Relaxed structures: CsLaNi4As4

In CsLaNi4As4, every La atom was replaced by Y, Nd or Sm. Each began in the structure of CsLaNi4As4, and the atoms and the lattice relaxed within its symmetry.

CsLaNi4As4 (C2/m), relaxed in PBE (Quantum ESPRESSO):
{"group": "C2/m", "cell": {"a": 13.019, "b": 4.004, "c": 8.063, "beta": 108.16}, "sites": [["As", "4i", 0.1474, 0.5, 0.3399], ["As", "4i", 0.1506, 0.5, 0.8145], ["Cs", "2a", 0, 0, 0], ["La", "2c", 0, 0, 0.5], ["Ni", "4i", 0.2437, 0, 0.3699], ["Ni", "4i", 0.2489, 0.5, 0.1269]]}

CsLaNi4As4 (C2/m), relaxed in r2SCAN (VASP):
{"group": "C2/m", "cell": {"a": 13.123, "b": 3.958, "c": 7.949, "beta": 107.84}, "sites": [["As", "4i", 0.1497, 0.5, 0.3427], ["As", "4i", 0.153, 0.5, 0.8149], ["Cs", "2a", 0, 0, 0], ["La", "2c", 0, 0, 0.5], ["Ni", "4i", 0.2424, 0, 0.3681], ["Ni", "4i", 0.2488, 0.5, 0.1266]]}

CsLaNi4As4 (C2/m), relaxed in rSCAN (GPAW):
{"group": "C2/m", "cell": {"a": 13.123, "b": 3.956, "c": 7.948, "beta": 107.79}, "sites": [["As", "4i", 0.1496, 0.5, 0.342], ["As", "4i", 0.1529, 0.5, 0.8152], ["Cs", "2a", 0, 0, 0], ["La", "2c", 0, 0, 0.5], ["Ni", "4i", 0.2428, 0, 0.3687], ["Ni", "4i", 0.2488, 0.5, 0.1266]]}

CsLaNi4As4 (C2/m), relaxed in LDA (CP2K):
{"group": "C2/m", "cell": {"a": 12.723, "b": 3.892, "c": 7.827, "beta": 108.02}, "sites": [["As", "4i", 0.1462, 0.5, 0.3387], ["As", "4i", 0.1499, 0.5, 0.815], ["Cs", "2a", 0, 0, 0], ["La", "2c", 0, 0, 0.5], ["Ni", "4i", 0.2436, 0, 0.3695], ["Ni", "4i", 0.248, 0.5, 0.1264]]}

CsYNi4As4 (C2/m), relaxed in PBE (Quantum ESPRESSO):
{"group": "C2/m", "cell": {"a": 10.702, "b": 4.09, "c": 10.434, "beta": 110.05}, "sites": [["As", "4i", 0.1283, 0.5, 0.3633], ["As", "4i", 0.1287, 0.5, 0.765], ["Cs", "2a", 0, 0, 0], ["Ni", "4i", 0.2126, 0, 0.7411], ["Ni", "4i", 0.2483, 0, 0.3928], ["Y", "2c", 0, 0, 0.5]]}

CsYNi4As4 (C2/m), relaxed in rSCAN (GPAW):
{"group": "C2/m", "cell": {"a": 10.623, "b": 4.042, "c": 10.315, "beta": 110.44}, "sites": [["As", "4i", 0.1281, 0.5, 0.7637], ["As", "4i", 0.1294, 0.5, 0.3626], ["Cs", "2a", 0, 0, 0], ["Ni", "4i", 0.2124, 0, 0.7412], ["Ni", "4i", 0.2477, 0, 0.3912], ["Y", "2c", 0, 0, 0.5]]}

CsYNi4As4 (C2/m), relaxed in LDA (CP2K):
{"group": "C2/m", "cell": {"a": 10.45, "b": 3.977, "c": 9.836, "beta": 111.17}, "sites": [["As", "4i", 0.1237, 0.5, 0.358], ["As", "4i", 0.1336, 0.5, 0.7775], ["Cs", "2a", 0, 0, 0], ["Ni", "4i", 0.2182, 0, 0.7492], ["Ni", "4i", 0.2463, 0, 0.3893], ["Y", "2c", 0, 0, 0.5]]}
